Relaxed structures from a DFT study of Si on Pb's site in Pb2ZrTiO6 (R3m)

They can include metastable forms and reference structures, such as a clean host or a free molecule. Learned potentials proposed many of the starting structures, and made any amorphous part.

A periodic cell (78 O, 25 Pb, 1 Si, 13 Ti and 13 Zr atoms, charge +2), relaxed in r2SCAN:
130
Lattice="11.4679 -3.3105 4.7477 8.6009 1.6552 -9.4954 2.867 8.2762 9.4954" pbc="T T T"
O 9.987 2.105 -7.763
Ti 8.627 1.611 -5.935
O 8.627 3.392 -5.449
O 15.717 0.852 -5.204
O 12.856 0.956 -5.237
O 7.053 1.072 -5.186
O 9.91 0.861 -4.984
Pb 11.647 3.317 -4.824
Zr 17.286 -0.059 -3.985
Zr 8.6 4.969 -3.872
Zr 11.557 -0.011 -3.821
O 19.028 -1.133 -3.676
O 7.131 3.942 -2.883
O 12.839 4.038 -2.895
O 10.183 4.208 -2.885
O 15.852 -0.971 -2.824
O 13.074 -0.818 -2.806
O 5.503 1.706 -2.767
O 17.239 1.65 -2.849
O 11.401 1.746 -2.749
Pb 11.517 6.444 -2.651
Pb 14.524 1.652 -2.483
Pb 8.649 1.683 -2.398
Ti 14.33 -1.628 -1.48
Ti 11.504 3.273 -1.525
Ti 17.23 3.33 -1.499
Ti 5.746 3.35 -1.498
O 3.136 0.139 -0.671
O 15.768 2.499 -0.56
O 17.177 5.006 -0.615
O 11.655 5.14 -0.633
O 8.714 0.021 -0.52
O 14.437 -0.001 -0.526
O 7.095 2.405 -0.541
O 12.867 2.502 -0.507
O 18.587 2.498 -0.506
O 4.231 2.689 -0.485
O 9.997 2.674 -0.528
O 9.753 7.378 -0.376
O 12.311 8.443 -0.178
Pb 8.534 5.02 -0.065
Pb 14.356 5.026 -0.106
Pb 11.489 0.041 -0.03
Pb 5.777 0.08 -0.044
Pb 17.145 0.084 -0.043
Zr 2.896 1.655 0.826
Zr 11.394 6.578 0.834
Zr 8.606 1.719 0.907
Zr 14.344 1.728 0.89
Si 11.726 9.472 0.935
O 18.682 5.717 1.77
O 13.078 5.97 1.76
O 11.328 -1.507 1.874
O 7.145 0.736 1.933
O 12.868 0.747 1.89
O 4.425 0.877 1.881
O 15.872 0.851 1.906
O 10.203 0.972 1.85
O 2.685 3.347 1.947
O 8.42 3.46 1.927
O 14.202 3.453 1.934
O 10.029 5.664 1.934
O 7.321 5.935 1.87
O 19.925 3.366 1.955
O 15.748 5.726 1.966
O 11.331 8.379 2.146
Pb 8.615 -1.612 2.233
Pb 14.408 -1.505 2.246
Pb 17.309 3.457 2.249
Pb 14.561 8.087 2.202
Pb 11.497 3.244 2.274
Pb 5.765 3.285 2.336
Pb 8.435 8.162 2.269
Ti 20.089 4.972 3.245
Ti 5.747 0.015 3.29
Ti 11.483 -0.027 3.251
Ti 8.611 4.975 3.286
Ti 14.351 4.969 3.256
O 19.845 6.689 4.03
O 9.885 -0.622 4.078
O 12.858 -0.807 4.217
O 5.737 1.709 4.198
O 11.531 1.69 4.182
O 17.336 1.683 4.184
O 9.926 4.084 4.245
O 7.069 4.309 4.244
O 12.779 4.318 4.173
O 18.456 4.298 4.158
O 8.691 6.652 4.206
O 14.331 6.67 4.205
O 4.181 4.082 4.296
O 15.633 4.096 4.268
Pb 17.352 6.568 4.648
Pb 5.723 6.774 4.596
Pb 8.647 1.577 4.684
Pb 14.344 1.591 4.697
Pb 11.579 6.557 4.698
Zr 11.501 3.301 5.592
Zr 17.146 3.31 5.611
Zr 5.785 3.388 5.683
Zr 8.635 8.292 5.657
O 7.252 2.392 6.62
O 9.975 2.411 6.639
O 13.008 2.5 6.647
O 11.297 5.069 6.634
O 4.496 7.509 6.595
O 15.728 2.294 6.667
O 17.16 5.039 6.68
O 7.187 7.166 6.678
O 12.923 7.258 6.695
O 10.206 7.544 6.654
Pb 8.842 4.922 6.936
O 5.427 4.991 6.917
Pb 11.568 0.146 7.03
Pb 14.342 5.03 7.1
Ti 5.832 6.783 7.909
Ti 14.354 1.684 8.021
Ti 11.504 6.672 8.01
O 9.925 5.91 8.896
O 15.708 5.859 8.947
O 12.818 0.963 8.958
O 14.411 3.327 8.966
O 18.516 5.646 9.016
O 12.811 5.695 8.98
O 6.815 5.77 9.174
Pb 11.504 3.322 9.439
Zr 8.602 4.997 10.314
Zr 14.33 4.969 10.453
O 12.814 4.014 11.41
O 8.522 6.71 11.447

A periodic cell (78 O, 25 Pb, 1 Si, 13 Ti and 13 Zr atoms, charge +1, atomic moments summing to 0.5 μB), relaxed in r2SCAN:
130
Lattice="11.4679 -3.3105 4.7477 8.6009 1.6552 -9.4954 2.867 8.2762 9.4954" pbc="T T T"
Si 8.605 1.646 -8.635
O 9.842 2.379 -7.797
Ti 8.604 1.643 -6.025
O 7.174 0.806 -5.302
O 10.038 0.813 -5.293
O 12.906 0.801 -5.328
O 15.766 0.825 -5.323
O 8.598 3.296 -5.294
Pb 11.527 3.336 -4.77
Zr 11.504 -0.025 -3.861
Zr 17.165 0.007 -3.942
Zr 8.611 4.973 -3.86
O 18.818 -0.957 -3.055
O 13.012 -0.904 -2.861
O 15.722 -0.893 -2.865
O 5.741 1.748 -2.874
O 11.501 1.744 -2.88
O 17.22 1.711 -2.873
O 7.075 4.097 -2.877
O 10.124 4.077 -2.871
O 12.818 4.099 -2.885
Pb 11.528 6.627 -2.463
Pb 14.353 1.643 -2.437
Pb 8.59 1.655 -2.413
Ti 14.331 -1.658 -1.492
Ti 5.732 3.301 -1.516
Ti 11.47 3.282 -1.516
Ti 17.204 3.293 -1.508
O 2.922 0.001 -0.602
O 8.59 -0.002 -0.576
O 14.354 -0.011 -0.562
O 4.31 2.488 -0.553
O 7.174 2.48 -0.586
O 10.043 2.461 -0.58
O 12.918 2.476 -0.591
O 15.782 2.458 -0.578
O 18.649 2.481 -0.579
O 11.478 4.944 -0.564
O 17.198 4.955 -0.59
O 10.001 7.376 -0.591
O 12.932 7.364 -0.608
Pb 5.74 -0.03 -0.059
Pb 8.588 4.988 -0.058
Pb 14.34 4.99 -0.059
Pb 11.461 0.016 -0.038
Pb 17.145 0.022 -0.019
Zr 2.913 1.662 0.803
Zr 11.466 6.564 0.804
Zr 8.592 1.657 0.878
Zr 14.33 1.669 0.88
O 11.487 8.483 1.693
O 11.511 -1.545 1.86
O 4.351 0.759 1.88
O 7.062 0.777 1.867
O 10.116 0.774 1.853
O 12.797 0.816 1.857
O 15.849 0.776 1.872
O 2.841 3.364 1.881
O 8.608 3.417 1.866
O 14.317 3.433 1.865
O 20.036 3.408 1.867
O 18.702 5.717 1.856
O 7.263 5.774 1.863
O 9.96 5.771 1.88
O 12.971 5.781 1.884
O 15.658 5.79 1.868
Pb 8.624 -1.683 2.293
Pb 14.233 -1.692 2.279
Pb 5.736 3.29 2.306
Pb 11.473 3.275 2.294
Pb 17.266 3.309 2.301
Pb 8.426 8.165 2.277
Pb 14.488 8.155 2.283
Ti 5.721 -0.003 3.232
Ti 11.459 -0.023 3.247
Ti 8.611 4.952 3.239
Ti 14.332 4.95 3.242
Ti 20.103 4.964 3.251
O 9.992 -0.781 4.143
O 12.945 -0.76 4.147
O 7.161 4.121 4.15
O 19.979 6.621 4.146
O 5.705 1.644 4.164
O 17.211 1.646 4.172
O 11.455 1.659 4.162
O 4.294 4.115 4.17
O 10.032 4.14 4.184
O 12.899 4.13 4.176
O 15.769 4.139 4.169
O 18.623 4.129 4.171
O 8.586 6.612 4.17
O 14.342 6.615 4.176
Pb 8.638 1.631 4.691
Pb 14.305 1.621 4.686
Pb 5.731 6.603 4.706
Pb 11.473 6.581 4.732
Pb 17.25 6.562 4.691
Zr 5.764 3.299 5.618
Zr 11.47 3.319 5.61
Zr 17.169 3.28 5.6
Zr 8.584 8.264 5.634
O 7.27 2.402 6.611
O 9.979 2.377 6.609
O 12.952 2.369 6.615
O 15.66 2.409 6.617
O 5.737 5.05 6.599
O 17.253 5.039 6.62
O 11.481 5.056 6.626
O 4.404 7.392 6.604
O 7.094 7.356 6.613
O 10.122 7.383 6.614
O 12.836 7.38 6.626
Pb 11.495 0.181 7.027
Pb 8.584 4.994 7.052
Pb 14.338 4.981 7.083
Ti 14.349 1.649 7.994
Ti 5.72 6.629 7.998
Ti 11.477 6.623 7.994
O 12.896 0.821 8.923
O 14.332 3.303 8.924
O 7.169 5.78 8.906
O 10.032 5.796 8.918
O 12.907 5.792 8.934
O 15.771 5.775 8.923
O 18.635 5.769 8.928
Pb 11.46 3.302 9.457
Zr 8.617 4.945 10.346
Zr 14.324 4.954 10.396
O 12.792 4.085 11.363
O 8.572 6.708 11.357

A periodic cell (36 O, 11 Pb, 1 Si, 6 Ti and 6 Zr atoms), relaxed in r2SCAN:
60
Lattice="5.7339 -6.621 -4.7477 -2.867 8.2762 -4.7477 5.7339 6.621 4.7477" pbc="T T T"
O 4.351 2.378 -7.338
Ti 2.984 1.643 -6.251
O 5.684 -1.684 -5.28
O 2.707 3.335 -5.294
O 7.18 5.604 -5.296
O 1.551 5.903 -5.27
O 4.408 5.827 -5.227
O 4.135 0.784 -5.063
Pb 3.075 -1.461 -4.938
Pb 5.947 3.371 -4.855
Pb 0.154 3.238 -4.849
Zr 2.975 4.959 -3.909
Zr 8.708 5.106 -3.899
Zr 5.866 -0.006 -3.825
O 7.362 9 -3.115
O 1.695 -0.851 -2.861
O 7.146 3.993 -2.901
O 1.312 4.19 -2.854
O 1.569 9.131 -2.879
O 4.381 -0.966 -2.828
O 7.376 -0.883 -2.788
O 5.702 1.686 -2.753
O 4.387 4.059 -2.799
O 2.75 6.697 -2.826
O 3.052 -3.291 -2.716
O 4.336 8.959 -2.715
Pb 8.696 1.97 -2.594
O 8.514 6.578 -2.562
Pb 5.583 -3.213 -2.478
Pb 3.134 1.644 -2.486
Pb 0.261 6.543 -2.49
Pb 5.898 6.673 -2.416
Ti 8.648 -1.673 -1.512
Ti 2.843 -1.647 -1.495
Ti 0.148 3.305 -1.531
Ti 5.789 3.349 -1.492
Ti 2.949 8.253 -1.447
O 3.107 0.04 -0.559
O 5.846 4.996 -0.564
O 1.373 7.464 -0.565
O 7.029 7.589 -0.57
O 9.034 -0.057 -0.468
O 10.254 2.171 -0.467
O 7.28 2.499 -0.55
O 1.558 2.605 -0.542
O 4.402 2.569 -0.466
O 2.856 9.853 -0.466
O 4.219 7.355 -0.431
O 4.47 12.398 -0.426
Pb 5.544 -0.065 -0.09
Si 10.709 0.471 -0.052
Pb 3.059 4.907 -0.059
Zr 2.746 1.568 0.877
Zr 8.449 1.734 0.924
Zr 5.834 6.616 0.965
O 2.977 3.34 1.925
O 4.364 5.562 1.873
O 5.787 8.418 1.873
O 4.253 10.609 2.038
Pb 5.449 3.219 2.197

A periodic cell (36 O, 11 Pb, 1 Si, 6 Ti and 6 Zr atoms, charge +2), relaxed in r2SCAN:
60
Lattice="5.7339 -6.621 -4.7477 -2.867 8.2762 -4.7477 5.7339 6.621 4.7477" pbc="T T T"
Si 3.444 1.706 -8.579
O 3.209 0.285 -7.767
O 4.166 2.595 -7.366
Ti 2.888 1.669 -5.974
O 5.508 -1.575 -5.294
O 2.558 3.309 -5.266
O 4.292 5.755 -5.336
O 7.135 5.808 -5.311
O 1.283 5.984 -5.112
O 4.198 1.017 -4.982
Pb 5.825 3.35 -4.825
Zr 2.85 5.006 -3.977
Zr 8.613 5.02 -4.002
Zr 5.684 -0.013 -3.825
O 7.674 8.934 -3.735
O 3.138 -3.298 -2.856
O 7.197 -1.027 -2.937
O 4.319 3.924 -2.943
O 1.537 8.978 -2.925
O 5.988 1.75 -2.836
O 1.371 4.21 -2.757
O 7.143 4.19 -2.798
O 3.001 6.68 -2.831
O 4.424 9.03 -2.843
Pb 6.026 -3.223 -2.677
O 4.172 -0.693 -2.619
Pb 8.542 1.745 -2.641
Pb 0.195 6.41 -2.568
Pb 2.804 1.897 -2.536
Pb 5.55 6.611 -2.467
Ti 2.882 -1.862 -1.705
Ti 8.654 -1.616 -1.549
Ti -0.013 3.316 -1.517
Ti 5.766 3.32 -1.536
Ti 2.838 8.28 -1.52
O 8.38 0.045 -0.716
O 9.862 2.683 -0.733
O 7.125 7.374 -0.673
O 4.296 12.186 -0.735
O 4.281 2.311 -0.632
O 5.577 4.941 -0.61
O 1.471 7.375 -0.566
O 4.292 7.45 -0.528
O 2.79 9.87 -0.497
O 7.145 2.585 -0.447
O 1.368 2.728 -0.412
Pb 8.617 4.828 -0.275
O 1.785 0.054 -0.166
Pb 2.85 5.079 -0.178
Pb 5.864 -0.001 -0.114
Pb 5.608 9.947 -0.134
Zr 8.711 1.582 0.69
Zr 2.954 1.701 0.825
Zr 5.748 6.64 0.902
O 7.203 5.53 1.78
O 4.409 10.813 1.783
O 2.856 3.325 1.928
O 4.21 5.694 1.857
O 5.812 8.4 1.895
Pb 5.743 3.455 2.154

A periodic cell (36 O, 11 Pb, 1 Si, 6 Ti and 6 Zr atoms, charge +2), relaxed in HSE06:
60
Lattice="5.7339 -6.621 -4.7477 -2.867 8.2762 -4.7477 5.7339 6.621 4.7477" pbc="T T T"
Si 3.055 1.186 -8.496
O 4.22 2.09 -7.777
Ti 2.792 1.563 -5.871
O 2.798 3.329 -5.387
O 4.027 5.894 -5.375
O 5.58 -1.631 -5.34
O 6.728 5.657 -5.111
O 1.011 5.758 -5.069
Pb 3.055 -1.788 -4.97
O 4.093 0.834 -4.949
Pb 5.633 3.494 -4.912
Zr 8.431 4.943 -3.981
Zr 2.761 4.977 -3.975
Zr 5.824 0.056 -3.935
O 7.487 8.773 -3.573
O 7.17 -1.021 -2.96
O 4.343 4.143 -2.974
O 4.326 8.965 -2.889
O 1.598 9.172 -2.885
O 4.327 -1.078 -2.827
O 7.089 4 -2.796
O 1.309 4.068 -2.793
O 2.785 6.675 -2.79
Pb 5.967 -3.2 -2.683
O 5.583 1.645 -2.657
Pb 0.073 6.287 -2.662
Pb 8.763 1.611 -2.572
Pb 3.055 1.752 -2.46
O 8.422 6.701 -2.539
Pb 5.509 6.55 -2.414
Ti 3.014 -1.511 -1.669
Ti 8.577 -1.648 -1.546
Ti 0.052 3.236 -1.502
Ti 5.777 3.299 -1.508
Ti 2.822 8.225 -1.534
O 8.37 0.038 -0.741
O 3.06 0.098 -0.709
O 9.803 2.686 -0.675
O 5.632 4.999 -0.563
O 2.985 10.076 -0.634
O 1.293 2.516 -0.462
O 4.163 2.677 -0.518
O 4.175 7.451 -0.506
O 1.398 7.604 -0.495
O 6.985 2.511 -0.368
O 6.993 7.592 -0.41
Pb 5.882 -0.019 -0.188
Pb 2.992 4.896 -0.139
Pb 5.594 9.877 -0.105
O 3.524 13.383 -0.133
Zr 2.916 1.575 0.815
Zr 8.674 1.597 0.768
Zr 5.758 6.534 0.995
O 4.364 10.942 1.682
O 4.149 5.624 1.899
O 7.272 5.675 1.909
O 5.498 8.355 1.94
Pb 5.939 3.068 1.985
O 2.639 3.23 1.983
O 8.48 3.234 1.989

A periodic cell (36 O, 11 Pb, 1 Si, 6 Ti and 6 Zr atoms, charge +1, net moment 1 μB), relaxed in HSE06:
60
Lattice="5.7339 -6.621 -4.7477 -2.867 8.2762 -4.7477 5.7339 6.621 4.7477" pbc="T T T"
Si 2.904 1.664 -8.618
O 4.142 2.388 -7.788
Ti 2.868 1.638 -5.994
O 5.756 -1.665 -5.334
O 4.303 0.807 -5.295
O 7.105 5.72 -5.309
O 1.44 5.813 -5.305
O 4.295 5.787 -5.334
O 2.883 3.262 -5.237
Pb -0.013 3.336 -4.751
Pb 5.807 3.426 -4.778
Zr 8.624 4.949 -3.961
Zr 5.729 0.04 -3.864
Zr 2.886 4.957 -3.896
O 8.648 6.835 -3.046
O 7.37 8.978 -3.04
O 7.183 -0.96 -2.892
O 4.25 -0.937 -2.889
O 5.798 1.765 -2.856
O 7.154 4.103 -2.878
O 1.345 4.167 -2.877
O 4.455 4.162 -2.87
O 2.933 6.712 -2.872
O 1.504 9.019 -2.855
O 4.241 9.092 -2.879
Pb 5.88 -3.08 -2.504
Pb 8.548 1.745 -2.466
Pb 2.67 1.554 -2.422
Pb 0.153 6.486 -2.439
Pb 5.588 6.511 -2.421
Ti 2.899 -1.65 -1.481
Ti 8.679 -1.636 -1.486
Ti -0.004 3.277 -1.474
Ti 5.709 3.3 -1.498
Ti 2.872 8.268 -1.489
O 2.914 -0.005 -0.619
O 8.497 -0.006 -0.605
O 1.461 2.529 -0.6
O 7.177 2.498 -0.576
O 10.003 2.535 -0.605
O 5.74 4.96 -0.569
O 1.479 7.41 -0.572
O 4.312 7.444 -0.573
O 2.875 9.911 -0.562
O 4.353 12.33 -0.62
O 4.329 2.495 -0.549
O 7.198 7.428 -0.52
Pb 5.815 -0.044 -0.038
Pb 2.789 4.921 -0.023
Pb 8.6 4.921 -0.008
Zr 8.6 1.647 0.797
Zr 2.961 1.652 0.83
Zr 5.683 6.59 0.923
O 8.558 3.37 1.832
O 4.386 10.737 1.843
O 2.784 3.349 1.864
O 4.177 5.7 1.884
O 7.252 5.74 1.861
O 5.792 8.385 1.858
Pb 5.925 3.3 2.258

A periodic cell (36 O, 11 Pb, 1 Si, 6 Ti and 6 Zr atoms), relaxed in HSE06:
60
Lattice="5.7339 -6.621 -4.7477 -2.867 8.2762 -4.7477 5.7339 6.621 4.7477" pbc="T T T"
Si 2.894 1.652 -8.788
O 4.13 2.373 -7.752
Ti 2.861 1.644 -6.073
O 5.751 -1.652 -5.349
O 4.313 0.813 -5.317
O 2.894 3.269 -5.258
O 7.078 5.688 -5.302
O 1.445 5.802 -5.317
O 4.298 5.777 -5.342
Pb -0.016 3.348 -4.763
Pb 5.806 3.434 -4.78
Zr 5.72 0.034 -3.867
Zr 2.887 4.96 -3.893
Zr 8.623 5.013 -3.945
O 8.643 6.829 -2.977
O 7.372 8.968 -2.961
O 7.181 -0.964 -2.901
O 4.241 -0.943 -2.902
O 7.171 4.086 -2.88
O 1.351 4.152 -2.887
O 4.455 4.151 -2.874
O 2.95 6.721 -2.881
O 1.496 9.02 -2.853
O 4.246 9.11 -2.884
O 5.789 1.751 -2.843
Pb 5.885 -3.133 -2.485
Pb 8.517 1.796 -2.464
Pb 2.686 1.579 -2.418
Pb 0.08 6.53 -2.423
Pb 5.626 6.538 -2.381
Ti 2.907 -1.648 -1.486
Ti 8.68 -1.633 -1.487
Ti -0.005 3.288 -1.484
Ti 5.7 3.291 -1.479
Ti 2.87 8.267 -1.479
O 2.954 -0.007 -0.623
O 8.463 -0.011 -0.597
O 7.166 2.499 -0.571
O 1.47 2.562 -0.604
O 9.982 2.577 -0.609
O 5.743 4.963 -0.561
O 1.481 7.418 -0.566
O 4.319 7.451 -0.566
O 2.884 9.907 -0.567
O 4.377 12.302 -0.62
O 4.318 2.502 -0.541
O 7.205 7.432 -0.516
Pb 5.822 -0.019 -0.031
Pb 2.797 4.904 -0.018
Pb 8.591 4.91 -0.017
Zr 8.673 1.61 0.819
Zr 2.905 1.618 0.855
Zr 5.689 6.595 0.949
O 8.56 3.357 1.824
O 4.388 10.751 1.834
O 2.77 3.342 1.861
O 4.169 5.689 1.877
O 7.261 5.733 1.86
O 5.786 8.396 1.861
Pb 5.964 3.244 2.254

A periodic cell (36 O, 11 Pb, 1 Si, 6 Ti and 6 Zr atoms, charge +1, net moment 1 μB), relaxed in DD-RSH-CAM:
60
Lattice="5.7339 -6.621 -4.7477 -2.867 8.2762 -4.7477 5.7339 6.621 4.7477" pbc="T T T"
Si 2.907 1.664 -8.592
O 4.14 2.381 -7.786
Ti 2.867 1.639 -5.977
O 5.756 -1.667 -5.342
O 4.296 0.805 -5.293
O 7.11 5.724 -5.321
O 1.441 5.812 -5.315
O 4.302 5.788 -5.337
O 2.883 3.261 -5.235
Pb 5.805 3.423 -4.758
Pb 2.945 8.237 -4.767
Pb -0.014 3.338 -4.736
Zr 8.625 4.953 -3.961
Zr 5.727 0.046 -3.861
Zr 2.886 4.954 -3.895
O 8.645 6.842 -3.047
O 7.38 8.977 -3.039
O 7.182 -0.959 -2.901
O 4.25 -0.941 -2.898
O 5.793 1.769 -2.861
O 7.149 4.1 -2.899
O 1.338 4.166 -2.891
O 4.456 4.164 -2.874
O 2.922 6.713 -2.878
O 1.51 9.022 -2.869
O 4.243 9.082 -2.893
Pb 5.881 -3.068 -2.48
Pb 2.67 1.552 -2.398
Pb 8.559 1.745 -2.435
Pb 0.155 6.478 -2.417
Pb 5.586 6.505 -2.39
Ti 2.902 -1.651 -1.484
Ti 8.683 -1.633 -1.488
Ti -0.006 3.277 -1.48
Ti 5.706 3.295 -1.499
Ti 2.87 8.269 -1.494
O 2.912 -0.011 -0.625
O 8.511 -0.01 -0.611
O 1.454 2.529 -0.611
O 4.33 2.494 -0.555
O 7.177 2.497 -0.585
O 10.003 2.54 -0.612
O 5.744 4.955 -0.575
O 1.474 7.421 -0.582
O 4.306 7.445 -0.582
O 2.881 9.912 -0.574
O 4.359 12.331 -0.626
O 7.195 7.434 -0.52
Pb 2.792 4.918 -0.006
Pb 8.601 4.918 0.007
Zr 2.958 1.649 0.828
Zr 8.606 1.645 0.798
Zr 5.682 6.59 0.922
O 2.786 3.351 1.849
O 8.557 3.371 1.821
O 4.385 10.732 1.83
O 4.174 5.702 1.876
O 7.253 5.743 1.853
O 5.787 8.385 1.851
Pb 5.92 3.306 2.282

A periodic cell (36 O, 11 Pb, 1 Si, 6 Ti and 6 Zr atoms), relaxed in DD-RSH-CAM:
60
Lattice="5.7339 -6.621 -4.7477 -2.867 8.2762 -4.7477 5.7339 6.621 4.7477" pbc="T T T"
Si 2.899 1.653 -8.77
O 4.13 2.37 -7.754
Ti 2.863 1.645 -6.064
O 5.75 -1.656 -5.359
O 4.309 0.813 -5.315
O 2.895 3.266 -5.258
O 7.08 5.69 -5.312
O 1.447 5.804 -5.328
O 4.301 5.778 -5.349
Pb 5.807 3.439 -4.761
Pb 2.958 8.258 -4.758
Pb -0.018 3.348 -4.744
Zr 5.718 0.036 -3.861
Zr 2.885 4.959 -3.888
Zr 8.622 5.018 -3.946
O 8.644 6.836 -2.981
O 7.383 8.968 -2.965
O 7.18 -0.964 -2.907
O 4.239 -0.943 -2.905
O 1.347 4.149 -2.897
O 7.169 4.089 -2.895
O 4.454 4.151 -2.878
O 2.947 6.722 -2.886
O 1.502 9.024 -2.863
O 4.25 9.106 -2.894
O 5.788 1.754 -2.848
Pb 5.884 -3.134 -2.463
Pb 2.686 1.579 -2.395
Pb 8.517 1.793 -2.444
Pb 0.075 6.534 -2.398
Pb 5.628 6.54 -2.355
Ti 2.91 -1.649 -1.488
Ti 8.68 -1.633 -1.486
Ti -0.008 3.29 -1.489
Ti 5.697 3.29 -1.482
Ti 2.869 8.266 -1.483
O 2.954 -0.011 -0.63
O 8.47 -0.013 -0.603
O 4.317 2.499 -0.552
O 7.166 2.498 -0.587
O 1.465 2.563 -0.616
O 9.981 2.578 -0.62
O 5.74 4.957 -0.569
O 1.479 7.422 -0.578
O 4.314 7.449 -0.574
O 2.887 9.907 -0.583
O 4.381 12.302 -0.631
O 7.207 7.436 -0.519
Pb 2.794 4.902 0.003
Pb 8.59 4.908 0.003
Zr 8.678 1.608 0.819
Zr 2.907 1.617 0.855
Zr 5.688 6.594 0.956
O 2.771 3.342 1.849
O 8.562 3.355 1.815
O 4.387 10.752 1.824
O 4.168 5.688 1.878
O 7.26 5.73 1.857
O 5.78 8.395 1.86
Pb 5.965 3.242 2.274

A periodic cell (36 O, 12 Pb, 6 Ti and 6 Zr atoms), relaxed in DD-RSH-CAM:
60
Lattice="5.7339 -6.621 -4.7477 -2.867 8.2762 -4.7477 5.7339 6.621 4.7477" pbc="T T T"
O 4.267 2.442 -7.632
Ti 2.848 1.672 -6.221
O 5.699 -1.663 -5.335
O 4.306 0.823 -5.337
O 2.927 3.291 -5.32
O 1.457 5.803 -5.321
O 4.343 5.782 -5.331
O 7.185 5.819 -5.313
Pb 2.906 -1.645 -4.728
Pb 5.645 3.289 -4.726
Pb -2.749 8.244 -4.728
Zr 5.775 -0.014 -3.877
Zr 8.553 4.935 -3.877
Zr 2.84 4.976 -3.852
O 4.208 -0.857 -2.886
O 7.221 -0.927 -2.877
O 5.65 1.736 -2.877
O 1.345 4.081 -2.869
O 4.363 4.085 -2.894
O 7.068 4.065 -2.862
O 2.958 6.725 -2.872
O 8.716 6.696 -2.897
O 7.296 9.012 -2.871
O 1.585 9.061 -2.863
O 4.28 9.081 -2.904
Pb 5.926 -3.277 -2.408
Pb 3.036 1.643 -2.406
Pb 8.746 1.626 -2.403
Pb -0.206 6.552 -2.435
Pb 5.629 6.657 -2.378
Pb 3.065 11.524 -2.415
Ti 2.933 -1.662 -1.481
Ti 8.668 -1.665 -1.484
Ti 0.073 3.295 -1.478
Ti 5.795 3.316 -1.48
Ti 2.827 8.25 -1.479
O 2.88 -0.004 -0.576
O 8.598 -0.005 -0.588
O 4.308 2.484 -0.579
O 7.145 2.49 -0.553
O 10.044 2.485 -0.592
O 5.694 4.954 -0.57
O 7.199 7.443 -0.57
O 4.316 7.461 -0.589
O 2.931 9.93 -0.584
O 4.354 12.408 -0.584
O 1.419 2.502 -0.544
O 1.487 7.462 -0.526
Pb 5.873 0.025 0.015
Pb 2.937 4.942 0.021
Pb 5.672 9.945 0.026
Zr 2.944 1.632 0.897
Zr 8.697 1.655 0.881
Zr 5.773 6.617 0.891
O 4.385 10.745 1.841
O 2.861 3.402 1.871
O 8.596 3.407 1.864
O 7.244 5.73 1.866
O 4.192 5.782 1.859
O 5.666 8.377 1.869

A periodic cell (36 O, 11 Pb, 1 Si, 6 Ti and 6 Zr atoms, charge +2), relaxed in HSE06:
60
Lattice="5.7339 -6.621 -4.7477 -2.867 8.2762 -4.7477 5.7339 6.621 4.7477" pbc="T T T"
Si 3.063 1.203 -8.494
O 4.236 2.104 -7.796
Ti 2.788 1.552 -5.855
O 2.795 3.329 -5.385
O 4.024 5.877 -5.386
O 5.581 -1.65 -5.326
O 6.726 5.645 -5.135
O 1.02 5.775 -5.073
O 4.11 0.848 -4.949
Pb 5.615 3.489 -4.882
Zr 2.734 4.97 -3.995
Zr 8.418 4.953 -3.989
Zr 5.819 0.049 -3.931
O 7.5 8.793 -3.566
O 4.325 4.162 -2.973
O 7.153 -1.007 -2.928
O 4.286 9.066 -2.906
O 1.582 9.178 -2.859
O 4.33 -1.048 -2.817
O 7.057 4.047 -2.797
O 1.299 4.083 -2.783
O 2.83 6.702 -2.822
Pb 5.959 -3.199 -2.679
O 5.595 1.674 -2.677
Pb 0.022 6.255 -2.654
Pb 8.78 1.564 -2.587
Pb 3.062 1.761 -2.459
O 8.444 6.728 -2.531
Pb 5.472 6.48 -2.418
Ti 3.02 -1.501 -1.665
Ti 8.577 -1.648 -1.545
Ti 0.053 3.228 -1.5
Ti 5.791 3.277 -1.509
Ti 2.8 8.206 -1.528
O 8.363 0.028 -0.711
O 3.072 0.109 -0.708
O 9.814 2.664 -0.691
O 5.612 5.017 -0.553
O 2.97 10.073 -0.613
O 1.305 2.502 -0.486
O 4.179 2.667 -0.526
O 4.196 7.49 -0.53
O 1.409 7.576 -0.494
O 7.019 2.538 -0.405
O 7.013 7.585 -0.368
Pb 5.896 -0.051 -0.162
Pb 8.78 4.787 -0.207
Pb 2.983 4.84 -0.104
Pb 5.555 9.807 -0.098
O 3.515 13.378 -0.123
Zr 2.921 1.566 0.815
Zr 8.697 1.595 0.762
Zr 5.768 6.506 0.998
O 4.356 10.959 1.685
O 2.655 3.274 1.92
O 8.536 3.272 1.931
O 4.122 5.686 1.916
O 7.273 5.678 1.932
O 5.493 8.369 1.914
Pb 5.955 2.985 1.996

A periodic cell (36 O, 11 Pb, 1 Si, 6 Ti and 6 Zr atoms, charge +2), relaxed in DD-RSH-CAM:
60
Lattice="5.7339 -6.621 -4.7477 -2.867 8.2762 -4.7477 5.7339 6.621 4.7477" pbc="T T T"
Si 3.044 1.222 -8.465
O 4.222 2.133 -7.818
Ti 2.784 1.529 -5.815
O 4.038 5.848 -5.393
O 5.58 -1.669 -5.342
O 2.791 3.296 -5.342
O 6.718 5.64 -5.163
O 1.039 5.777 -5.113
Pb 3.082 -1.847 -4.936
O 4.122 0.824 -4.948
Pb 5.603 3.508 -4.857
Zr 2.734 4.976 -3.991
Zr 8.396 4.964 -4.005
Zr 5.825 0.061 -3.928
O 7.483 8.801 -3.571
O 4.306 4.169 -2.959
O 7.145 -1.019 -2.927
O 4.265 9.092 -2.93
O 1.578 9.173 -2.862
O 4.33 -1.037 -2.836
O 1.259 4.099 -2.813
O 7.026 4.072 -2.814
O 2.818 6.717 -2.842
Pb 5.982 -3.192 -2.675
O 5.597 1.692 -2.701
Pb 8.789 1.572 -2.578
Pb 0.011 6.232 -2.643
O 8.435 6.767 -2.5
Pb 3.096 1.767 -2.436
Pb 5.475 6.497 -2.356
Ti 3.046 -1.491 -1.674
Ti 8.573 -1.647 -1.555
Ti 0.072 3.221 -1.499
Ti 5.798 3.288 -1.508
Ti 2.781 8.211 -1.531
O 8.365 0.021 -0.721
O 3.081 0.102 -0.712
O 9.836 2.652 -0.71
O 4.189 7.491 -0.561
O 2.948 10.063 -0.617
O 1.333 2.504 -0.513
O 4.203 2.65 -0.532
O 5.612 5.004 -0.538
O 1.413 7.552 -0.503
O 7.033 2.532 -0.439
O 7.01 7.556 -0.335
Pb 5.904 -0.05 -0.14
Pb 2.998 4.841 -0.08
Pb 5.555 9.804 -0.053
O 3.462 13.394 -0.083
Zr 8.707 1.598 0.739
Zr 2.928 1.558 0.812
Zr 5.792 6.489 1.03
O 4.328 10.965 1.662
O 2.654 3.282 1.892
O 8.542 3.277 1.883
O 4.11 5.694 1.908
O 5.49 8.365 1.913
Pb 5.989 2.962 1.988
O 7.27 5.672 1.972
